Relaxed structures: HgZnS2

Shear strain was applied to HgZnS2 between [1-100] and [0001]. The strain is the decrease of the right angle between them, in hundredths of a radian. Indices refer to the conventional cell of the ordered crystal (P63mc). Only the atoms relaxed in the strained cells.

HgZnS2 (P63mc), +2.25% shear strain between [1-100] and [0001], relaxed in r2SCAN:
{"group": "Cm", "cell": {"a": 6.883, "b": 3.973, "c": 13.223, "beta": 91.29}, "sites": [["Hg", "2a", 0.1631, 0.5, 0.7444], ["Hg", "2a", 0.3296, 0, 0.2444], ["S", "2a", 0, 0, 0.8261], ["S", "2a", 0.1692, 0.5, 0.5536], ["S", "2a", 0.3362, 0, 0.0536], ["S", "2a", 0.4999, 0.5, 0.326], ["Zn", "2a", 0.0008, 0, 0.501], ["Zn", "2a", 0.0011, 0, 0.001]]}

HgZnS2 (P63mc), +2.25% shear strain between [1-100] and [0001], relaxed in PBEsol:
{"group": "Cm", "cell": {"a": 6.839, "b": 3.948, "c": 13.1, "beta": 91.29}, "sites": [["Hg", "2a", 0.1638, 0.5, 0.7448], ["Hg", "2a", 0.3304, 0, 0.2447], ["S", "2a", 0.0004, 0, 0.3254], ["S", "2a", 0.0004, 0, 0.8254], ["S", "2a", 0.1686, 0.5, 0.5535], ["S", "2a", 0.3356, 0, 0.0535], ["Zn", "2a", 0.0003, 0, 0.5013], ["Zn", "2a", 0.0005, 0, 0.0013]]}

HgZnS2 (P63mc), +4.5% shear strain between [1-100] and [0001], relaxed in r2SCAN:
{"group": "Cm", "cell": {"a": 6.884, "b": 3.973, "c": 13.225, "beta": 92.58}, "sites": [["Hg", "2a", 0.1598, 0.5, 0.7443], ["Hg", "2a", 0.3257, 0, 0.2443], ["S", "2a", 0.0002, 0, 0.826], ["S", "2a", 0.1712, 0.5, 0.5537], ["S", "2a", 0.3394, 0, 0.0537], ["S", "2a", 0.4998, 0.5, 0.326], ["Zn", "2a", 0.0014, 0, 0.501], ["Zn", "2a", 0.0025, 0, 0.0011]]}

HgZnS2 (P63mc), +4.5% shear strain between [1-100] and [0001], relaxed in PBEsol:
{"group": "Cm", "cell": {"a": 6.84, "b": 3.948, "c": 13.102, "beta": 92.58}, "sites": [["Hg", "2a", 0.1611, 0.5, 0.7447], ["Hg", "2a", 0.3276, 0, 0.2447], ["S", "2a", 0.0008, 0, 0.3254], ["S", "2a", 0.0009, 0, 0.8254], ["S", "2a", 0.1702, 0.5, 0.5536], ["S", "2a", 0.3382, 0, 0.0536], ["Zn", "2a", 0.0002, 0, 0.5013], ["Zn", "2a", 0.0012, 0, 0.0013]]}

HgZnS2 (P63mc), +6.75% shear strain between [1-100] and [0001], relaxed in r2SCAN:
{"group": "Cm", "cell": {"a": 6.886, "b": 3.973, "c": 13.229, "beta": 93.87}, "sites": [["Hg", "2a", 0.1567, 0.5, 0.7442], ["Hg", "2a", 0.3215, 0, 0.2441], ["S", "2a", 0.0006, 0, 0.826], ["S", "2a", 0.1729, 0.5, 0.5538], ["S", "2a", 0.3431, 0, 0.0539], ["S", "2a", 0.4993, 0.5, 0.3258], ["Zn", "2a", 0.0016, 0, 0.501], ["Zn", "2a", 0.0043, 0, 0.0012]]}

HgZnS2 (P63mc), +6.75% shear strain between [1-100] and [0001], relaxed in PBEsol:
{"group": "Cm", "cell": {"a": 6.842, "b": 3.948, "c": 13.106, "beta": 93.87}, "sites": [["Hg", "2a", 0.1585, 0.5, 0.7447], ["Hg", "2a", 0.3239, 0, 0.2446], ["S", "2a", 0.0006, 0, 0.3252], ["S", "2a", 0.0015, 0, 0.8253], ["S", "2a", 0.1713, 0.5, 0.5537], ["S", "2a", 0.3417, 0, 0.0538], ["Zn", "2a", 0.0029, 0, 0.0014], ["Zn", "2a", 0.4997, 0.5, 0.5013]]}
